Relaxed structures: Au2Sb

Films of Au2Sb with (0001) faces were cut to different thicknesses. Each has the bulk's composition, and bare surfaces. The in-plane lattice was held at the bulk's, and all atoms relaxed.

Au2Sb (P63/mmc), relaxed in r2SCAN+SOC (our DFT code):
{"group": "P6_3/mmc", "cell": {"a": 4.126, "c": 8.823}, "sites": [["Au", "4f", "1/3", "2/3", 0.0795], ["Sb", "2b", 0, 0, 0.25]]}

Au2Sb (P63/mmc), relaxed in TM (VASP):
{"group": "P6_3/mmc", "cell": {"a": 4.184, "c": 8.38}, "sites": [["Au", "4f", "1/3", "2/3", 0.0782], ["Sb", "2b", 0, 0, 0.25]]}

The (0001) surface of Au2Sb (P63/mmc), 4.3 Å film, relaxed in r2SCAN (our DFT code):
3
Lattice="4.1254 0 0 -2.0627 3.5727 0 0 0 15.9296" pbc="T T F"
Au 0 2.382 6.486
Sb 0 0 7.965
Au 0 2.382 9.444

The (0001) surface of Au2Sb (P63/mmc), 4.3 Å film, relaxed in PBEsol (our DFT code):
3
Lattice="4.155 0 0 -2.0775 3.5984 0 0 0 15.9296" pbc="T T F"
Au 0 2.399 6.53
Sb 0 0 7.965
Au 0 2.399 9.399

The (0001) surface of Au2Sb (P63/mmc), 4.3 Å film, relaxed in r2SCAN+SOC (our DFT code):
3
Lattice="4.1252 0 0 -2.0626 3.5725 0 0 0 15.9296" pbc="T T F"
Au 0 2.382 6.504
Sb 0 0 7.965
Au 0 2.382 9.425

The (0001) surface of Au2Sb (P63/mmc), 4.3 Å film, relaxed in TM (VASP):
3
Lattice="4.1856 0 0 -2.0928 3.6249 0 0 0 15.9296" pbc="T T F"
Au 0 2.417 6.549
Sb 0 0 7.965
Au 0 2.417 9.38

The (0001) surface of Au2Sb (P63/mmc), 8.6 Å film, relaxed in r2SCAN (our DFT code):
6
Lattice="4.1254 0 0 -2.0627 3.5727 0 0 0 20.2094" pbc="T T F"
Au 0 2.382 6.444
Sb 0 0 7.795
Au 0 2.382 9.421
Au 2.063 1.191 10.789
Sb 0 0 12.414
Au 2.063 1.191 13.766

The (0001) surface of Au2Sb (P63/mmc), 8.6 Å film, relaxed in PBEsol (our DFT code):
6
Lattice="4.155 0 0 -2.0775 3.5984 0 0 0 20.2094" pbc="T T F"
Au 0 2.399 6.562
Sb 0 0 7.887
Au 0 2.399 9.461
Au 2.078 1.199 10.749
Sb 0 0 12.323
Au 2.078 1.199 13.648

The (0001) surface of Au2Sb (P63/mmc), 8.6 Å film, relaxed in r2SCAN+SOC (our DFT code):
6
Lattice="4.1252 0 0 -2.0626 3.5725 0 0 0 20.2094" pbc="T T F"
Au 0 2.382 6.474
Sb 0 0 7.804
Au 0 2.382 9.429
Au 2.063 1.191 10.781
Sb 0 0 12.405
Au 2.063 1.191 13.735

The (0001) surface of Au2Sb (P63/mmc), 8.6 Å film, relaxed in TM (VASP):
6
Lattice="4.1856 0 0 -2.0928 3.6249 0 0 0 20.2094" pbc="T T F"
Au 0 2.417 6.603
Sb 0 0 7.93
Au 0 2.417 9.474
Au 2.093 1.208 10.735
Sb 0 0 12.28
Au 2.093 1.208 13.606

The (0001) surface of Au2Sb (P63/mmc), 12.8 Å film, relaxed in r2SCAN (our DFT code):
9
Lattice="4.1254 0 0 -2.0627 3.5727 0 0 0 24.4892" pbc="T T F"
Au 0 2.382 6.358
Sb 0 0 7.688
Au 0 2.382 9.338
Au 2.063 1.191 10.733
Sb 0 0 12.245
Au 2.063 1.191 13.756
Au 0 2.382 15.152
Sb 0 0 16.802
Au 0 2.382 18.131

The (0001) surface of Au2Sb (P63/mmc), 12.8 Å film, relaxed in PBEsol (our DFT code):
9
Lattice="4.155 0 0 -2.0775 3.5984 0 0 0 24.4892" pbc="T T F"
Au 0 2.399 6.575
Sb 0 0 7.868
Au 0 2.399 9.464
Au 2.078 1.199 10.775
Sb 0 0 12.245
Au 2.078 1.199 13.714
Au 0 2.399 15.025
Sb 0 0 16.621
Au 0 2.399 17.914

The (0001) surface of Au2Sb (P63/mmc), 12.8 Å film, relaxed in r2SCAN+SOC (our DFT code):
9
Lattice="4.1252 0 0 -2.0626 3.5725 0 0 0 24.4892" pbc="T T F"
Au 0 2.382 6.415
Sb 0 0 7.717
Au 0 2.382 9.365
Au 2.063 1.191 10.742
Sb 0 0 12.245
Au 2.063 1.191 13.747
Au 0 2.382 15.124
Sb 0 0 16.772
Au 0 2.382 18.074

The (0001) surface of Au2Sb (P63/mmc), 12.8 Å film, relaxed in TM (VASP):
9
Lattice="4.1856 0 0 -2.0928 3.6249 0 0 0 24.4892" pbc="T T F"
Au 0 2.417 6.666
Sb 0 0 7.959
Au 0 2.417 9.518
Au 2.093 1.208 10.794
Sb 0 0 12.245
Au 2.093 1.208 13.695
Au 0 2.417 14.971
Sb 0 0 16.53
Au 0 2.417 17.823

The (0001) surface of Au2Sb (P63/mmc), 17.1 Å film, relaxed in r2SCAN (our DFT code):
12
Lattice="4.1254 0 0 -2.0627 3.5727 0 0 0 28.769" pbc="T T F"
Au 0 2.382 6.286
Sb 0 0 7.603
Au 0 2.382 9.263
Au 2.063 1.191 10.661
Sb 0 0 12.148
Au 2.063 1.191 13.68
Au 0 2.382 15.089
Sb 0 0 16.621
Au 0 2.382 18.108
Au 2.063 1.191 19.506
Sb 0 0 21.166
Au 2.063 1.191 22.483

The (0001) surface of Au2Sb (P63/mmc), 17.1 Å film, relaxed in PBEsol (our DFT code):
12
Lattice="4.155 0 0 -2.0775 3.5984 0 0 0 28.769" pbc="T T F"
Au 0 2.399 6.589
Sb 0 0 7.869
Au 0 2.399 9.471
Au 2.078 1.199 10.787
Sb 0 0 12.228
Au 2.078 1.199 13.718
Au 0 2.399 15.051
Sb 0 0 16.541
Au 0 2.399 17.982
Au 2.078 1.199 19.298
Sb 0 0 20.901
Au 2.078 1.199 22.18

The (0001) surface of Au2Sb (P63/mmc), 17.1 Å film, relaxed in r2SCAN+SOC (our DFT code):
12
Lattice="4.1252 0 0 -2.0626 3.5725 0 0 0 28.769" pbc="T T F"
Au 0 2.382 6.367
Sb 0 0 7.656
Au 0 2.382 9.311
Au 2.063 1.191 10.692
Sb 0 0 12.166
Au 2.063 1.191 13.688
Au 0 2.382 15.081
Sb 0 0 16.604
Au 0 2.382 18.077
Au 2.063 1.191 19.458
Sb 0 0 21.113
Au 2.063 1.191 22.402

The (0001) surface of Au2Sb (P63/mmc), 17.1 Å film, relaxed in TM (VASP):
12
Lattice="4.1856 0 0 -2.0928 3.6249 0 0 0 28.769" pbc="T T F"
Au 0 2.417 6.709
Sb 0 0 7.985
Au 0 2.417 9.556
Au 2.093 1.208 10.842
Sb 0 0 12.267
Au 2.093 1.208 13.737
Au 0 2.417 15.032
Sb 0 0 16.502
Au 0 2.417 17.927
Au 2.093 1.208 19.213
Sb 0 0 20.784
Au 2.093 1.208 22.06
